Relaxed structures: LaCo5

Biaxial strain was applied to LaCo5 in the (0001) plane. Positive strain is tensile. The atoms and the rest of the lattice relaxed, so that the only stress is the imposed one.

LaCo5 (P6/mmm), -0.75% biaxial strain in the (0001) plane, spin-polarized, relaxed in PBE (VASP):
{"group": "P6/mmm", "cell": {"a": 4.998, "c": 3.986}, "sites": [["Co", "2c", "1/3", "2/3", 0], ["Co", "3g", 0, 0.5, 0.5], ["La", "1a", 0, 0, 0]]}

LaCo5 (P6/mmm), +0.75% biaxial strain in the (0001) plane, spin-polarized, relaxed in PBE (VASP):
{"group": "P6/mmm", "cell": {"a": 5.074, "c": 3.927}, "sites": [["Co", "2c", "1/3", "2/3", 0], ["Co", "3g", 0, 0.5, 0.5], ["La", "1a", 0, 0, 0]]}

LaCo5 (P6/mmm), +1.5% biaxial strain in the (0001) plane, spin-polarized, relaxed in PBE (VASP):
{"group": "P6/mmm", "cell": {"a": 5.111, "c": 3.895}, "sites": [["Co", "2c", "1/3", "2/3", 0], ["Co", "3g", 0, 0.5, 0.5], ["La", "1a", 0, 0, 0]]}

LaCo5 (P6/mmm), +1.5% biaxial strain in the (0001) plane, other dimensions held, spin-polarized, relaxed in PBE (VASP):
{"group": "P6/mmm", "cell": {"a": 5.111, "c": 3.957}, "sites": [["Co", "2c", "1/3", "2/3", 0], ["Co", "3g", 0, 0.5, 0.5], ["La", "1a", 0, 0, 0]]}
